Relaxed structures: Fe6PtNi2

In Fe6PtNi2, every Fe atom was replaced by Co, Mo or Ru. Each began in the structure of Fe6PtNi2, and the atoms and the lattice relaxed within its symmetry.

Fe6PtNi2 (P-3m1), spin-polarized, unstable to distortion according to a learned potential, relaxed in HSE06:
{"group": "P-3m1", "cell": {"a": 2.69, "c": 18.356}, "sites": [["Fe", "2d", "1/3", "2/3", 0.231], ["Fe", "2d", "1/3", "2/3", 0.5557], ["Fe", "2d", "1/3", "2/3", 0.8803], ["Ni", "2c", 0, 0, 0.3373], ["Pt", "1a", 0, 0, 0]]}

Fe6PtNi2 (P-3m1), spin-polarized, unstable to distortion according to a learned potential, relaxed in HISS (doubtful: it relaxed to a cell whose proportions differ from the given one's by over 8%):
{"group": "P-3m1", "cell": {"a": 2.722, "c": 18.065}, "sites": [["Fe", "2d", "1/3", "2/3", 0.2324], ["Fe", "2d", "1/3", "2/3", 0.5531], ["Fe", "2d", "1/3", "2/3", 0.8797], ["Ni", "2c", 0, 0, 0.339], ["Pt", "1a", 0, 0, 0]]}

Co6PtNi2 (P-3m1), spin-polarized, relaxed in HSE06:
{"group": "P-3m1", "cell": {"a": 2.593, "c": 18.97}, "sites": [["Co", "2d", "1/3", "2/3", 0.2291], ["Co", "2d", "1/3", "2/3", 0.5537], ["Co", "2d", "1/3", "2/3", 0.8811], ["Ni", "2c", 0, 0, 0.3375], ["Pt", "1a", 0, 0, 0]]}

Co6PtNi2 (P-3m1), spin-polarized, relaxed in HISS (doubtful):
{"group": "P-3m1", "cell": {"a": 2.707, "c": 18.488}, "sites": [["Co", "2d", "1/3", "2/3", 0.2296], ["Co", "2d", "1/3", "2/3", 0.5552], ["Co", "2d", "1/3", "2/3", 0.8807], ["Ni", "2c", 0, 0, 0.3377], ["Pt", "1a", 0, 0, 0]]}

Mo6PtNi2 (P-3m1), unstable to distortion according to a learned potential, relaxed in HSE06:
{"group": "P-3m1", "cell": {"a": 2.692, "c": 20.686}, "sites": [["Mo", "2d", "1/3", "2/3", 0.2331], ["Mo", "2d", "1/3", "2/3", 0.5601], ["Mo", "2d", "1/3", "2/3", 0.8866], ["Ni", "2c", 0, 0, 0.3363], ["Pt", "1a", 0, 0, 0]]}

Mo6PtNi2 (P-3m1), unstable to distortion according to a learned potential, relaxed in HISS:
{"group": "P-3m1", "cell": {"a": 2.683, "c": 20.651}, "sites": [["Mo", "2d", "1/3", "2/3", 0.2331], ["Mo", "2d", "1/3", "2/3", 0.5601], ["Mo", "2d", "1/3", "2/3", 0.8866], ["Ni", "2c", 0, 0, 0.3363], ["Pt", "1a", 0, 0, 0]]}

Ru6PtNi2 (P-3m1), relaxed in HSE06:
{"group": "P-3m1", "cell": {"a": 2.651, "c": 19.249}, "sites": [["Ni", "2c", 0, 0, 0.3373], ["Pt", "1a", 0, 0, 0], ["Ru", "2d", "1/3", "2/3", 0.2276], ["Ru", "2d", "1/3", "2/3", 0.5535], ["Ru", "2d", "1/3", "2/3", 0.8785]]}

Ru6PtNi2 (P-3m1), relaxed in HISS:
{"group": "P-3m1", "cell": {"a": 2.639, "c": 19.172}, "sites": [["Ni", "2c", 0, 0, 0.3374], ["Pt", "1a", 0, 0, 0], ["Ru", "2d", "1/3", "2/3", 0.2275], ["Ru", "2d", "1/3", "2/3", 0.5533], ["Ru", "2d", "1/3", "2/3", 0.8783]]}

Ru6PtNi2 (P-3m1), held on the lattice of Fe6PtNi2, relaxed in PBEsol:
{"group": "P-3m1", "cell": {"a": 2.559, "c": 18.691}, "sites": [["Ni", "2c", 0, 0, 0.3374], ["Pt", "1a", 0, 0, 0], ["Ru", "2d", "1/3", "2/3", 0.2297], ["Ru", "2d", "1/3", "2/3", 0.5554], ["Ru", "2d", "1/3", "2/3", 0.8799]]}

Ru6PtNi2 (P-3m1), held on the lattice of Fe6PtNi2, relaxed in HSE06:
{"group": "P-3m1", "cell": {"a": 2.69, "c": 18.352}, "sites": [["Ni", "2c", 0, 0, 0.3375], ["Pt", "1a", 0, 0, 0], ["Ru", "2d", "1/3", "2/3", 0.2291], ["Ru", "2d", "1/3", "2/3", 0.5543], ["Ru", "2d", "1/3", "2/3", 0.8793]]}

Ru6PtNi2 (P-3m1), held on the lattice of Fe6PtNi2, relaxed in HISS (doubtful: it relaxed to a cell whose proportions differ from the given one's by over 8%):
{"group": "P-3m1", "cell": {"a": 2.722, "c": 18.068}, "sites": [["Ni", "2c", 0, 0, 0.3376], ["Pt", "1a", 0, 0, 0], ["Ru", "2d", "1/3", "2/3", 0.2292], ["Ru", "2d", "1/3", "2/3", 0.5541], ["Ru", "2d", "1/3", "2/3", 0.879]]}
